Relaxed structures: Ba2Bi2O2S3

In Ba2Bi2O2S3, a fraction x of the S atoms was replaced by Te. Every composition used one cell of 9 atoms with 3 of these sites, and the atoms and the lattice relaxed.

Ba2Bi2O2S3 (C2/m), relaxed in HSE06:
{"group": "C2/m", "cell": {"a": 13.702, "b": 4.07, "c": 9.893, "beta": 125.44}, "sites": [["Ba", "4i", 0.0908, 0, 0.3867], ["Bi", "4i", 0.1875, 0.5, 0.1367], ["O", "4i", 0.1859, 0.5, 0.3429], ["S", "2a", 0, 0, 0], ["S", "4i", 0.1429, 0.5, 0.7247]]}

Ba2Bi2O2S3 (C2/m), relaxed in HSE12s:
{"group": "C2/m", "cell": {"a": 13.678, "b": 4.059, "c": 9.882, "beta": 125.45}, "sites": [["Ba", "4i", 0.091, 0, 0.3871], ["Bi", "4i", 0.1877, 0.5, 0.1373], ["O", "4i", 0.1856, 0.5, 0.342], ["S", "2a", 0, 0, 0], ["S", "4i", 0.1429, 0.5, 0.7225]]}

Ba2Bi2O2TeS2 (C2/m), relaxed in PBEsol:
{"group": "C2/m", "cell": {"a": 13.438, "b": 4.113, "c": 10.081, "beta": 121.7}, "sites": [["Ba", "4i", 0.0968, 0, 0.3976], ["Bi", "4i", 0.2097, 0.5, 0.161], ["O", "4i", 0.1914, 0.5, 0.3532], ["S", "4i", 0.1292, 0.5, 0.702], ["Te", "2a", 0, 0, 0]]}

Ba2Bi2O2TeS2 (C2/m), relaxed in r2SCAN:
{"group": "C2/m", "cell": {"a": 13.604, "b": 4.162, "c": 10.298, "beta": 121.86}, "sites": [["Ba", "4i", 0.0962, 0, 0.3962], ["Bi", "4i", 0.21, 0.5, 0.1661], ["O", "4i", 0.1913, 0.5, 0.3523], ["S", "4i", 0.131, 0.5, 0.6981], ["Te", "2a", 0, 0, 0]]}

Ba2Bi2O2TeS2 (C2/m), relaxed in HSE12s:
{"group": "C2/m", "cell": {"a": 13.624, "b": 4.138, "c": 10.418, "beta": 122.47}, "sites": [["Ba", "4i", 0.0962, 0, 0.3948], ["Bi", "4i", 0.2104, 0.5, 0.1713], ["O", "4i", 0.1909, 0.5, 0.3522], ["S", "4i", 0.132, 0.5, 0.6933], ["Te", "2a", 0, 0, 0]]}

Ba2Bi2O2Te2S (C2/m), relaxed in PBEsol:
{"group": "C2/m", "cell": {"a": 14.468, "b": 4.268, "c": 9.822, "beta": 125.62}, "sites": [["Ba", "4i", 0.1061, 0, 0.3936], ["Bi", "4i", 0.1689, 0.5, 0.1191], ["O", "4i", 0.1817, 0.5, 0.3455], ["S", "2a", 0, 0, 0], ["Te", "4i", 0.1435, 0.5, 0.7392]]}

Ba2Bi2O2Te2S (C2/m), relaxed in r2SCAN:
{"group": "C2/m", "cell": {"a": 14.685, "b": 4.323, "c": 10.002, "beta": 125.74}, "sites": [["Ba", "4i", 0.1054, 0, 0.392], ["Bi", "4i", 0.1697, 0.5, 0.124], ["O", "4i", 0.1813, 0.5, 0.3435], ["S", "2a", 0, 0, 0], ["Te", "4i", 0.1457, 0.5, 0.7375]]}

Ba2Bi2O2Te2S (C2/m), relaxed in HSE12s:
{"group": "C2/m", "cell": {"a": 14.69, "b": 4.297, "c": 9.999, "beta": 126.02}, "sites": [["Ba", "4i", 0.1059, 0, 0.3913], ["Bi", "4i", 0.1699, 0.5, 0.1249], ["O", "4i", 0.1814, 0.5, 0.3418], ["S", "2a", 0, 0, 0], ["Te", "4i", 0.1466, 0.5, 0.7365]]}

Ba2Bi2O2Te3 (C2/m), relaxed in HSE06:
{"group": "C2/m", "cell": {"a": 14.731, "b": 4.388, "c": 10.094, "beta": 122.23}, "sites": [["Ba", "4i", 0.1135, 0, 0.4056], ["Bi", "4i", 0.1866, 0.5, 0.143], ["O", "4i", 0.1879, 0.5, 0.3515], ["Te", "2a", 0, 0, 0], ["Te", "4i", 0.1394, 0.5, 0.733]]}

Ba2Bi2O2Te3 (C2/m), relaxed in HSE12s:
{"group": "C2/m", "cell": {"a": 14.708, "b": 4.382, "c": 10.093, "beta": 122.24}, "sites": [["Ba", "4i", 0.1137, 0, 0.4053], ["Bi", "4i", 0.1867, 0.5, 0.1438], ["O", "4i", 0.188, 0.5, 0.3507], ["Te", "2a", 0, 0, 0], ["Te", "4i", 0.1393, 0.5, 0.7317]]}
